Relaxed structures: In3Ga2P5

A uniaxial stress strained In3Ga2P5 along [100]. Positive strain is tensile. Indices refer to the conventional cell of the ordered crystal (I-4m2). The atoms and the rest of the lattice relaxed, so that the only stress is the imposed one.

In3Ga2P5 (I-4m2), relaxed in LAK (VASP):
{"group": "I-4m2", "cell": {"a": 4.091, "c": 29.092}, "sites": [["Ga", "4e", 0, 0, 0.2957], ["In", "2b", 0, 0, 0.5], ["In", "4e", 0, 0, 0.106], ["P", "2d", 0, 0.5, 0.75], ["P", "4f", 0, 0.5, 0.1592], ["P", "4f", 0, 0.5, 0.553]]}

In3Ga2P5 (I-4m2), relaxed in LDA (SIESTA):
{"group": "I-4m2", "cell": {"a": 4.011, "c": 28.533}, "sites": [["Ga", "4e", 0, 0, 0.2955], ["In", "2b", 0, 0, 0.5], ["In", "4e", 0, 0, 0.106], ["P", "2d", 0, 0.5, 0.75], ["P", "4f", 0, 0.5, 0.1594], ["P", "4f", 0, 0.5, 0.553]]}

In3Ga2P5 (I-4m2), -2.4% uniaxial strain along [100], relaxed in PBE (VASP):
{"group": "Imm2", "cell": {"a": 3.98, "b": 4.08, "c": 29.332}, "sites": [["Ga", "2a", 0, 0, 0.2953], ["Ga", "2a", 0, 0, 0.7042], ["In", "2a", 0, 0, 0.1055], ["In", "2a", 0, 0, 0.4996], ["In", "2a", 0, 0, 0.8936], ["P", "2b", 0, 0.5, 0.0534], ["P", "2b", 0, 0.5, 0.2503], ["P", "2b", 0, 0.5, 0.4474], ["P", "2b", 0, 0.5, 0.6597], ["P", "2b", 0, 0.5, 0.841]]}

In3Ga2P5 (I-4m2), -2.4% uniaxial strain along [100], relaxed in LDA (SIESTA):
{"group": "Imm2", "cell": {"a": 3.915, "b": 4.014, "c": 28.866}, "sites": [["Ga", "2a", 0, 0, 0.2952], ["Ga", "2a", 0, 0, 0.7042], ["In", "2a", 0, 0, 0.1056], ["In", "2a", 0, 0, 0.4996], ["In", "2a", 0, 0, 0.8936], ["P", "2b", 0, 0.5, 0.0535], ["P", "2b", 0, 0.5, 0.2503], ["P", "2b", 0, 0.5, 0.4474], ["P", "2b", 0, 0.5, 0.6598], ["P", "2b", 0, 0.5, 0.841]]}

In3Ga2P5 (I-4m2), -1.2% uniaxial strain along [100], relaxed in PBE (VASP):
{"group": "Imm2", "cell": {"a": 4.029, "b": 4.079, "c": 29.171}, "sites": [["Ga", "2a", 0, 0, 0.2954], ["Ga", "2a", 0, 0, 0.7043], ["In", "2a", 0, 0, 0.1058], ["In", "2a", 0, 0, 0.4998], ["In", "2a", 0, 0, 0.8938], ["P", "2b", 0, 0.5, 0.0532], ["P", "2b", 0, 0.5, 0.2502], ["P", "2b", 0, 0.5, 0.4472], ["P", "2b", 0, 0.5, 0.6595], ["P", "2b", 0, 0.5, 0.8408]]}

In3Ga2P5 (I-4m2), -1.2% uniaxial strain along [100], relaxed in LDA (SIESTA):
{"group": "Imm2", "cell": {"a": 3.963, "b": 4.012, "c": 28.701}, "sites": [["Ga", "2a", 0, 0, 0.2953], ["Ga", "2a", 0, 0, 0.7043], ["In", "2a", 0, 0, 0.1058], ["In", "2a", 0, 0, 0.4998], ["In", "2a", 0, 0, 0.8938], ["P", "2b", 0, 0.5, 0.0532], ["P", "2b", 0, 0.5, 0.2502], ["P", "2b", 0, 0.5, 0.4472], ["P", "2b", 0, 0.5, 0.6596], ["P", "2b", 0, 0.5, 0.8408]]}

In3Ga2P5 (I-4m2), +1.2% uniaxial strain along [100], relaxed in PBE (VASP):
{"group": "Imm2", "cell": {"a": 4.077, "b": 4.127, "c": 28.841}, "sites": [["Ga", "2a", 0, 0, 0.2954], ["Ga", "2a", 0, 0, 0.7043], ["In", "2a", 0, 0, 0.1058], ["In", "2a", 0, 0, 0.4998], ["In", "2a", 0, 0, 0.8938], ["P", "2b", 0, 0.5, 0.0532], ["P", "2b", 0, 0.5, 0.2501], ["P", "2b", 0, 0.5, 0.4472], ["P", "2b", 0, 0.5, 0.6595], ["P", "2b", 0, 0.5, 0.8408]]}

In3Ga2P5 (I-4m2), +1.2% uniaxial strain along [100], relaxed in LDA (SIESTA):
{"group": "Imm2", "cell": {"a": 4.01, "b": 4.059, "c": 28.36}, "sites": [["Ga", "2a", 0, 0, 0.2953], ["Ga", "2a", 0, 0, 0.7044], ["In", "2a", 0, 0, 0.1058], ["In", "2a", 0, 0, 0.4998], ["In", "2a", 0, 0, 0.8937], ["P", "2b", 0, 0.5, 0.0532], ["P", "2b", 0, 0.5, 0.2502], ["P", "2b", 0, 0.5, 0.4472], ["P", "2b", 0, 0.5, 0.6596], ["P", "2b", 0, 0.5, 0.8408]]}

In3Ga2P5 (I-4m2), +2.4% uniaxial strain along [100], relaxed in PBE (VASP):
{"group": "Imm2", "cell": {"a": 4.077, "b": 4.176, "c": 28.672}, "sites": [["Ga", "2a", 0, 0, 0.2953], ["Ga", "2a", 0, 0, 0.7042], ["In", "2a", 0, 0, 0.1056], ["In", "2a", 0, 0, 0.4996], ["In", "2a", 0, 0, 0.8936], ["P", "2b", 0, 0.5, 0.0534], ["P", "2b", 0, 0.5, 0.2503], ["P", "2b", 0, 0.5, 0.4474], ["P", "2b", 0, 0.5, 0.6597], ["P", "2b", 0, 0.5, 0.841]]}

In3Ga2P5 (I-4m2), +2.4% uniaxial strain along [100], relaxed in LAK (VASP):
{"group": "Imm2", "cell": {"a": 4.089, "b": 4.19, "c": 28.762}, "sites": [["Ga", "2b", 0, 0.5, 0.2951], ["Ga", "2b", 0, 0.5, 0.7041], ["In", "2b", 0, 0.5, 0.1058], ["In", "2b", 0, 0.5, 0.4998], ["In", "2b", 0, 0.5, 0.8936], ["P", "2a", 0, 0, 0.0535], ["P", "2a", 0, 0, 0.2501], ["P", "2a", 0, 0, 0.4474], ["P", "2a", 0, 0, 0.6597], ["P", "2a", 0, 0, 0.8409]]}

In3Ga2P5 (I-4m2), +2.4% uniaxial strain along [100], relaxed in LDA (SIESTA):
{"group": "Imm2", "cell": {"a": 4.01, "b": 4.107, "c": 28.183}, "sites": [["Ga", "2b", 0, 0.5, 0.2952], ["Ga", "2b", 0, 0.5, 0.7042], ["In", "2b", 0, 0.5, 0.1056], ["In", "2b", 0, 0.5, 0.4996], ["In", "2b", 0, 0.5, 0.8935], ["P", "2a", 0, 0, 0.0535], ["P", "2a", 0, 0, 0.2503], ["P", "2a", 0, 0, 0.4474], ["P", "2a", 0, 0, 0.6598], ["P", "2a", 0, 0, 0.841]]}

In3Ga2P5 (I-4m2), +2.4% uniaxial strain along [100], other dimensions held, relaxed in PBE (VASP):
{"group": "Imm2", "cell": {"a": 4.078, "b": 4.176, "c": 29.007}, "sites": [["Ga", "2a", 0, 0, 0.2953], ["Ga", "2a", 0, 0, 0.7042], ["In", "2a", 0, 0, 0.1055], ["In", "2a", 0, 0, 0.4996], ["In", "2a", 0, 0, 0.8937], ["P", "2b", 0, 0.5, 0.0533], ["P", "2b", 0, 0.5, 0.2503], ["P", "2b", 0, 0.5, 0.4474], ["P", "2b", 0, 0.5, 0.6595], ["P", "2b", 0, 0.5, 0.8411]]}

In3Ga2P5 (I-4m2), +2.4% uniaxial strain along [100], other dimensions held, relaxed in LDA (SIESTA):
{"group": "Imm2", "cell": {"a": 4.011, "b": 4.107, "c": 28.533}, "sites": [["Ga", "2b", 0, 0.5, 0.2953], ["Ga", "2b", 0, 0.5, 0.7042], ["In", "2b", 0, 0.5, 0.1056], ["In", "2b", 0, 0.5, 0.4996], ["In", "2b", 0, 0.5, 0.8936], ["P", "2a", 0, 0, 0.0534], ["P", "2a", 0, 0, 0.2503], ["P", "2a", 0, 0, 0.4474], ["P", "2a", 0, 0, 0.6596], ["P", "2a", 0, 0, 0.8411]]}
